Relaxed structures: WMoSeTe3

One point defect at a time was put into WMoSeTe3: Te vacancy (site 1 of 3); W vacancy. The perfect cell has 24 atoms. Its lattice was held, and the atoms relaxed.

A neutral Te vacancy (site 1 of 3) in WMoSeTe3 (P3m1), 24-atom cell, relaxed in rev-vdW-DF2 (VASP):
{"group": "P3m1", "cell": {"a": 6.948, "c": 13.842}, "sites": [["Mo", "1c", "2/3", "1/3", 0.2528], ["Mo", "3d", 0.1766, 0.3532, 0.2538], ["Se", "1c", "2/3", "1/3", 0.6241], ["Se", "3d", 0.1663, 0.3326, 0.624], ["Te", "1b", "1/3", "2/3", 0.3926], ["Te", "1c", "2/3", "1/3", 0.8751], ["Te", "3d", 0.1672, 0.3344, 0.8749], ["Te", "3d", 0.3269, 0.1634, 0.3829], ["Te", "3d", 0.3331, 0.1666, 0.1215], ["W", "1b", "1/3", "2/3", 0.7399], ["W", "3d", 0.3334, 0.1667, 0.7408]]}

A neutral W vacancy in WMoSeTe3 (P3m1), 24-atom cell, spin-polarized, relaxed in rev-vdW-DF2 (VASP):
{"group": "P3m1", "cell": {"a": 6.948, "c": 13.842}, "sites": [["Mo", "1c", "2/3", "1/3", 0.2575], ["Mo", "3d", 0.166, 0.332, 0.2565], ["Se", "1c", "2/3", "1/3", 0.6276], ["Se", "3d", 0.1736, 0.3473, 0.6221], ["Te", "1b", "1/3", "2/3", 0.1245], ["Te", "1b", "1/3", "2/3", 0.388], ["Te", "1c", "2/3", "1/3", 0.8551], ["Te", "3d", 0.1646, 0.3292, 0.8788], ["Te", "3d", 0.3326, 0.1663, 0.39], ["Te", "3d", 0.3348, 0.1674, 0.1236], ["W", "3d", 0.2969, 0.1485, 0.7315]]}
